Relaxed structures: CsSe3

A uniaxial stress strained CsSe3 along [001]. Positive strain is tensile. The atoms and the rest of the lattice relaxed, so that the only stress is the imposed one.

CsSe3 (P-1), relaxed in r2SCAN (VASP):
{"group": "P-1", "cell": {"a": 4.85, "b": 9.987, "c": 12.127, "alpha": 87.06, "beta": 83.99, "gamma": 89.24}, "sites": [["Cs", "2i", 0.043, 0.3354, 0.4065], ["Cs", "2i", 0.1211, 0.691, 0.1149], ["Se", "2i", 0.1585, 0.0089, 0.7103], ["Se", "2i", 0.3433, 0.9685, 0.8822], ["Se", "2i", 0.3454, 0.2185, 0.1332], ["Se", "2i", 0.407, 0.5959, 0.8252], ["Se", "2i", 0.4581, 0.3591, 0.6509], ["Se", "2i", 0.4813, 0.1372, 0.5927]]}

CsSe3 (P-1), relaxed in PBEsol (VASP):
{"group": "P-1", "cell": {"a": 4.684, "b": 9.772, "c": 11.875, "alpha": 88.94, "beta": 84.32, "gamma": 89.76}, "sites": [["Cs", "2i", 0.0385, 0.3332, 0.4107], ["Cs", "2i", 0.1244, 0.6928, 0.1121], ["Se", "2i", 0.1444, 0.0075, 0.7127], ["Se", "2i", 0.3286, 0.2194, 0.134], ["Se", "2i", 0.3452, 0.9707, 0.8879], ["Se", "2i", 0.412, 0.5871, 0.82], ["Se", "2i", 0.4607, 0.369, 0.656], ["Se", "2i", 0.4793, 0.1358, 0.5939]]}

CsSe3 (P-1), +0.8% uniaxial strain along [001], relaxed in r2SCAN (VASP):
{"group": "P-1", "cell": {"a": 4.828, "b": 9.965, "c": 12.221, "alpha": 87.01, "beta": 83.86, "gamma": 89.04}, "sites": [["Cs", "2i", 0.0453, 0.3351, 0.4064], ["Cs", "2i", 0.1221, 0.6913, 0.1147], ["Se", "2i", 0.1594, 0.0088, 0.7109], ["Se", "2i", 0.3439, 0.2194, 0.1332], ["Se", "2i", 0.3441, 0.969, 0.8818], ["Se", "2i", 0.4049, 0.5962, 0.8252], ["Se", "2i", 0.4591, 0.359, 0.6512], ["Se", "2i", 0.483, 0.1368, 0.5934]]}

CsSe3 (P-1), +0.8% uniaxial strain along [001], relaxed in PBEsol (VASP):
{"group": "P-1", "cell": {"a": 4.648, "b": 9.75, "c": 11.966, "alpha": 88.9, "beta": 84.13, "gamma": 89.36}, "sites": [["Cs", "2i", 0.0415, 0.3327, 0.411], ["Cs", "2i", 0.1256, 0.693, 0.1118], ["Se", "2i", 0.1456, 0.0072, 0.7133], ["Se", "2i", 0.3253, 0.2212, 0.1341], ["Se", "2i", 0.3466, 0.9709, 0.8874], ["Se", "2i", 0.4073, 0.5882, 0.8197], ["Se", "2i", 0.4626, 0.3682, 0.6566], ["Se", "2i", 0.4822, 0.1349, 0.5945]]}

CsSe3 (P-1), +1.6% uniaxial strain along [001], relaxed in r2SCAN (VASP):
{"group": "P-1", "cell": {"a": 4.805, "b": 9.943, "c": 12.318, "alpha": 86.95, "beta": 83.73, "gamma": 88.85}, "sites": [["Cs", "2i", 0.0474, 0.3348, 0.4063], ["Cs", "2i", 0.1232, 0.6916, 0.1146], ["Se", "2i", 0.1602, 0.0086, 0.7115], ["Se", "2i", 0.3424, 0.2203, 0.1332], ["Se", "2i", 0.3451, 0.9695, 0.8811], ["Se", "2i", 0.4024, 0.5965, 0.8252], ["Se", "2i", 0.4602, 0.3589, 0.6514], ["Se", "2i", 0.4847, 0.1363, 0.5939]]}

CsSe3 (P-1), +1.6% uniaxial strain along [001], relaxed in PBEsol (VASP):
{"group": "P-1", "cell": {"a": 4.614, "b": 9.729, "c": 12.061, "alpha": 88.85, "beta": 83.96, "gamma": 89.01}, "sites": [["Cs", "2i", 0.0442, 0.3322, 0.4112], ["Cs", "2i", 0.1266, 0.6932, 0.1113], ["Se", "2i", 0.1463, 0.007, 0.7139], ["Se", "2i", 0.3222, 0.2226, 0.1343], ["Se", "2i", 0.3476, 0.9711, 0.8869], ["Se", "2i", 0.4034, 0.5892, 0.8194], ["Se", "2i", 0.4643, 0.3675, 0.6572], ["Se", "2i", 0.4847, 0.1341, 0.5951]]}

CsSe3 (P-1), +2.4% uniaxial strain along [001], relaxed in r2SCAN (VASP):
{"group": "P-1", "cell": {"a": 4.785, "b": 9.921, "c": 12.415, "alpha": 86.89, "beta": 83.62, "gamma": 88.67}, "sites": [["Cs", "2i", 0.0493, 0.3346, 0.4061], ["Cs", "2i", 0.124, 0.6919, 0.1143], ["Se", "2i", 0.1606, 0.0086, 0.7119], ["Se", "2i", 0.3414, 0.221, 0.1332], ["Se", "2i", 0.3455, 0.9701, 0.8805], ["Se", "2i", 0.4003, 0.5967, 0.8252], ["Se", "2i", 0.4612, 0.3589, 0.6517], ["Se", "2i", 0.4858, 0.1359, 0.5945]]}

CsSe3 (P-1), +2.4% uniaxial strain along [001], relaxed in PBEsol (VASP):
{"group": "P-1", "cell": {"a": 4.581, "b": 9.709, "c": 12.156, "alpha": 88.79, "beta": 83.82, "gamma": 88.71}, "sites": [["Cs", "2i", 0.0465, 0.3317, 0.4114], ["Cs", "2i", 0.1275, 0.6933, 0.1109], ["Se", "2i", 0.1463, 0.007, 0.7144], ["Se", "2i", 0.3194, 0.2238, 0.1347], ["Se", "2i", 0.348, 0.9714, 0.8864], ["Se", "2i", 0.4, 0.59, 0.8191], ["Se", "2i", 0.4659, 0.367, 0.6578], ["Se", "2i", 0.4865, 0.1335, 0.5959]]}

CsSe3 (P-1), +2.4% uniaxial strain along [001], other dimensions held, relaxed in r2SCAN (VASP):
{"group": "P-1", "cell": {"a": 4.852, "b": 9.986, "c": 12.415, "alpha": 87.03, "beta": 83.88, "gamma": 89.25}, "sites": [["Cs", "2i", 0.0479, 0.3343, 0.4059], ["Cs", "2i", 0.1275, 0.6904, 0.1149], ["Se", "2i", 0.1605, 0.0097, 0.7124], ["Se", "2i", 0.3448, 0.9696, 0.8807], ["Se", "2i", 0.3463, 0.2184, 0.134], ["Se", "2i", 0.4029, 0.5975, 0.8245], ["Se", "2i", 0.4572, 0.3598, 0.6515], ["Se", "2i", 0.4804, 0.1378, 0.5954]]}

CsSe3 (P-1), +2.4% uniaxial strain along [001], other dimensions held, relaxed in PBEsol (VASP):
{"group": "P-1", "cell": {"a": 4.687, "b": 9.774, "c": 12.156, "alpha": 88.92, "beta": 84.19, "gamma": 89.77}, "sites": [["Cs", "2i", 0.0425, 0.3316, 0.4104], ["Cs", "2i", 0.1301, 0.6918, 0.1121], ["Se", "2i", 0.1478, 0.0083, 0.7157], ["Se", "2i", 0.3279, 0.2198, 0.1348], ["Se", "2i", 0.3484, 0.9712, 0.887], ["Se", "2i", 0.4079, 0.5893, 0.8186], ["Se", "2i", 0.461, 0.3695, 0.6571], ["Se", "2i", 0.4782, 0.1366, 0.5972]]}
